Relaxed structures: Zn2Ti3O8

One point defect at a time was put into Zn2Ti3O8: O vacancy (4-fold site); Zn-on-Ti antisite. The perfect cell has 26 atoms. Its lattice was held, and the atoms relaxed.

Zn2Ti3O8 (R-3m), relaxed in PBEsol (VASP):
{"group": "R-3m", "cell": {"a": 5.951, "c": 14.11}, "sites": [["O", "6c", 0, 0, 0.2436], ["O", "18h", 0.0231, 0.5115, 0.7634], ["Ti", "9d", 0, 0.5, 0.5], ["Zn", "6c", 0, 0, 0.3853]]}

A neutral O vacancy (4-fold site) in Zn2Ti3O8 (R-3m), 26-atom cell, relaxed in PBEsol (VASP):
{"group": "R3m", "cell": {"a": 5.951, "c": 28.22}, "sites": [["O", "3a", 0, 0, 0.1221], ["O", "3a", 0, 0, 0.3778], ["O", "3a", 0, 0, 0.6216], ["O", "9b", 0.0169, 0.5085, 0.1185], ["O", "9b", 0.0238, 0.5119, 0.6146], ["O", "9b", 0.1794, 0.3589, 0.2132], ["O", "9b", 0.1803, 0.3606, 0.7147], ["Ti", "9b", 0.0083, 0.5041, 0.2491], ["Ti", "9b", 0.1672, 0.3344, 0.0843], ["Zn", "3a", 0, 0, 0.1916], ["Zn", "3a", 0, 0, 0.3074], ["Zn", "3a", 0, 0, 0.6976], ["Zn", "3a", 0, 0, 0.8206]]}

A neutral Zn-on-Ti antisite in Zn2Ti3O8 (R-3m), 26-atom cell, spin-polarized, relaxed in PBEsol (VASP):
{"group": "C2/m", "cell": {"a": 10.307, "b": 5.951, "c": 10.015, "beta": 110.06}, "sites": [["O", "4i", 0.1286, 0.5, 0.3854], ["O", "4i", 0.1424, 0, 0.3946], ["O", "4i", 0.1445, 0, 0.8807], ["O", "4i", 0.1452, 0.5, 0.8878], ["O", "8j", 0.1222, 0.2428, 0.1034], ["O", "8j", 0.1239, 0.2671, 0.604], ["Ti", "2d", 0, 0.5, 0.5], ["Ti", "4e", 0.25, 0.25, 0], ["Ti", "4f", 0.25, 0.25, 0.5], ["Zn", "2a", 0, 0, 0], ["Zn", "4i", 0.0543, 0.5, 0.1744], ["Zn", "4i", 0.0589, 0, 0.6753]]}
